Relaxed structures: Ni3Si

One point defect at a time was put into Ni3Si: Ni vacancy; B interstitial; H interstitial. The perfect cell has 32 atoms. Its lattice was held, and the atoms relaxed.

A neutral Ni vacancy in Ni3Si (Pm-3m), 32-atom cell, relaxed in PBE (VASP):
{"group": "P4/mmm", "cell": {"a": 7.012, "c": 7.012}, "sites": [["Ni", "1b", 0, 0, 0.5], ["Ni", "1c", 0.5, 0.5, 0], ["Ni", "1d", 0.5, 0.5, 0.5], ["Ni", "2e", 0, 0.5, 0.5], ["Ni", "2f", 0, 0.5, 0], ["Ni", "8s", 0, 0.2467, 0.2427], ["Ni", "8t", 0.2493, 0.5, 0.2509], ["Si", "4j", 0.2497, 0.2497, 0], ["Si", "4k", 0.2481, 0.2481, 0.5]]}

A neutral B interstitial in Ni3Si (Pm-3m), 32-atom cell, relaxed in PBE (VASP):
{"group": "Pm-3m", "cell": {"a": 7.012}, "sites": [["B", "1a", 0, 0, 0], ["Ni", "6e", 0, 0, 0.2646], ["Ni", "6f", 0.2508, 0.5, 0.5], ["Ni", "12h", 0, 0.2528, 0.5], ["Si", "8g", 0.2547, 0.2547, 0.2547]]}

A neutral H interstitial in Ni3Si (Pm-3m), 32-atom cell, relaxed in PBE (VASP):
{"group": "Pm-3m", "cell": {"a": 7.012}, "sites": [["H", "1a", 0, 0, 0], ["Ni", "6e", 0, 0, 0.2539], ["Ni", "6f", 0.2502, 0.5, 0.5], ["Ni", "12h", 0, 0.2506, 0.5], ["Si", "8g", 0.2518, 0.2518, 0.2518]]}
